Relaxed structures: Lu6MoO12

A uniaxial stress strained Lu6MoO12 along [0001]. Positive strain is tensile. Indices refer to the conventional cell of the ordered crystal (R-3). The atoms and the rest of the lattice relaxed, so that the only stress is the imposed one.

Lu6MoO12 (R-3), relaxed in r2SCAN (VASP):
{"group": "R-3", "cell": {"a": 9.616, "c": 9.137}, "sites": [["Lu", "18f", 0.0406, 0.2543, 0.6425], ["Mo", "3a", 0, 0, 0], ["O", "18f", 0.0308, 0.2213, 0.3983], ["O", "18f", 0.0351, 0.1841, 0.8856]]}

Lu6MoO12 (R-3), -1% uniaxial strain along [0001], relaxed in r2SCAN (VASP):
{"group": "R-3", "cell": {"a": 9.64, "c": 9.045}, "sites": [["Lu", "18f", 0.0405, 0.2543, 0.6427], ["Mo", "3a", 0, 0, 0], ["O", "18f", 0.0306, 0.2209, 0.3973], ["O", "18f", 0.0348, 0.1839, 0.8854]]}

Lu6MoO12 (R-3), -1% uniaxial strain along [0001], relaxed in PBEsol (VASP):
{"group": "R-3", "cell": {"a": 9.588, "c": 9.007}, "sites": [["Lu", "18f", 0.0404, 0.2549, 0.6422], ["Mo", "3a", 0, 0, 0], ["O", "18f", 0.0308, 0.2206, 0.3972], ["O", "18f", 0.0348, 0.1845, 0.8848]]}

Lu6MoO12 (R-3), -2% uniaxial strain along [0001], relaxed in r2SCAN (VASP):
{"group": "R-3", "cell": {"a": 9.666, "c": 8.954}, "sites": [["Lu", "18f", 0.0404, 0.2543, 0.6428], ["Mo", "3a", 0, 0, 0], ["O", "18f", 0.0304, 0.2205, 0.3961], ["O", "18f", 0.0346, 0.1837, 0.8852]]}

Lu6MoO12 (R-3), -2% uniaxial strain along [0001], relaxed in PBEsol (VASP):
{"group": "R-3", "cell": {"a": 9.615, "c": 8.916}, "sites": [["Lu", "18f", 0.0404, 0.2549, 0.6422], ["Mo", "3a", 0, 0, 0], ["O", "18f", 0.0306, 0.2202, 0.396], ["O", "18f", 0.0345, 0.1843, 0.8847]]}

Lu6MoO12 (R-3), -3% uniaxial strain along [0001], relaxed in r2SCAN (VASP):
{"group": "R-3", "cell": {"a": 9.692, "c": 8.863}, "sites": [["Lu", "18f", 0.0404, 0.2544, 0.6428], ["Mo", "3a", 0, 0, 0], ["O", "18f", 0.0302, 0.2202, 0.3949], ["O", "18f", 0.0343, 0.1835, 0.8851]]}

Lu6MoO12 (R-3), -3% uniaxial strain along [0001], relaxed in PBEsol (VASP):
{"group": "R-3", "cell": {"a": 9.641, "c": 8.825}, "sites": [["Lu", "18f", 0.0404, 0.255, 0.6422], ["Mo", "3a", 0, 0, 0], ["O", "18f", 0.0304, 0.2198, 0.3947], ["O", "18f", 0.0342, 0.1841, 0.8846]]}

Lu6MoO12 (R-3), -3% uniaxial strain along [0001], other dimensions held, relaxed in r2SCAN (VASP):
{"group": "R-3", "cell": {"a": 9.615, "c": 8.863}, "sites": [["Lu", "18f", 0.0412, 0.2553, 0.6426], ["Mo", "3a", 0, 0, 0], ["O", "18f", 0.0309, 0.2201, 0.3953], ["O", "18f", 0.0366, 0.1851, 0.8851]]}

Lu6MoO12 (R-3), -3% uniaxial strain along [0001], other dimensions held, relaxed in PBEsol (VASP):
{"group": "R-3", "cell": {"a": 9.563, "c": 8.825}, "sites": [["Lu", "18f", 0.0413, 0.256, 0.6421], ["Mo", "3a", 0, 0, 0], ["O", "18f", 0.0312, 0.2198, 0.3952], ["O", "18f", 0.0367, 0.1857, 0.8846]]}
